Relaxed structures: WSSe

One point defect at a time was put into a sheet of WSSe: S vacancy (site 2 of 3); Se vacancy (site 3 of 3). The perfect cell has 27 atoms. Its lattice was held, and the atoms relaxed.

A sheet of WSSe, relaxed in PBE (GPAW):
27
Lattice="7.361 6.3857 0 -9.2068 3.1932 0 0 0 16.4287" pbc="T T F"
Se 0.602 1.772 6.549
Se -5.481 3.911 6.503
Se 3.111 3.911 6.503
Se -0.013 4.965 6.549
Se 2.496 7.104 6.503
Se -0.628 8.158 6.549
S -2.43 2.843 6.695
S -3.045 6.036 6.695
S 5.546 6.036 6.695
W -4.256 2.491 8.227
W -7.325 3.556 8.231
W 1.267 3.556 8.231
W -4.872 5.684 8.227
W 3.72 5.684 8.227
W 0.651 6.749 8.231
W -1.25 1.415 8.257
W -1.865 4.608 8.257
W -2.48 7.801 8.257
S -2.46 2.838 9.81
S -5.484 3.911 9.758
S 3.108 3.91 9.758
S -3.075 6.031 9.81
S 5.517 6.03 9.81
S 2.493 7.103 9.758
Se 0.635 1.778 9.939
Se 0.02 4.971 9.939
Se -0.595 8.164 9.939

A neutral S vacancy (site 2 of 3) in a sheet of WSSe, 27-atom cell, relaxed in PBE (GPAW):
26
Lattice="7.361 6.3857 0 -9.2068 3.1932 0 0 0 16.4287" pbc="T T F"
Se 0.602 1.772 6.517
Se 3.184 3.894 6.504
Se -5.419 3.954 6.504
Se -0.084 4.986 6.55
Se 2.492 7.103 6.52
Se -0.686 8.111 6.55
S -2.445 2.897 6.704
S 5.552 5.98 6.704
W -1.249 1.415 8.235
W -4.252 2.516 8.231
W -7.323 3.556 8.2
W 1.269 3.556 8.2
W 3.733 5.663 8.231
W 0.618 6.742 8.229
W -1.914 4.657 8.291
W -4.787 5.701 8.255
W -2.508 7.737 8.291
S 2.486 7.102 9.741
S -2.439 2.852 9.807
S -5.491 3.942 9.751
S 3.113 3.879 9.751
S 5.541 6.025 9.807
Se 0.641 1.779 9.899
Se 0.003 4.953 9.932
S -3.07 6.032 9.88
Se -0.617 8.175 9.932

A neutral Se vacancy (site 3 of 3) in a sheet of WSSe, 27-atom cell, relaxed in PBE (GPAW):
26
Lattice="7.361 6.3857 0 -9.2068 3.1932 0 0 0 16.4287" pbc="T T F"
Se 3.126 3.825 6.503
Se 2.477 7.189 6.503
Se 0.68 1.749 6.554
Se -0.012 4.965 6.567
Se -0.565 8.208 6.554
S -2.505 2.876 6.697
S -3.103 5.977 6.697
S 5.545 6.036 6.654
W -1.256 1.415 8.222
W 1.287 3.536 8.233
W 3.72 5.684 8.191
W 0.663 6.774 8.233
W -2.486 7.798 8.222
W -4.318 2.562 8.267
W -7.228 3.575 8.273
W -1.894 4.602 8.261
W -4.902 5.596 8.267
S 3.136 3.906 9.75
S 2.518 7.118 9.75
S -2.478 2.815 9.803
S -3.101 6.045 9.803
S 5.515 6.03 9.76
Se 0.633 1.755 9.926
S -5.479 3.912 9.872
Se 0.021 4.971 9.924
Se -0.606 8.185 9.926
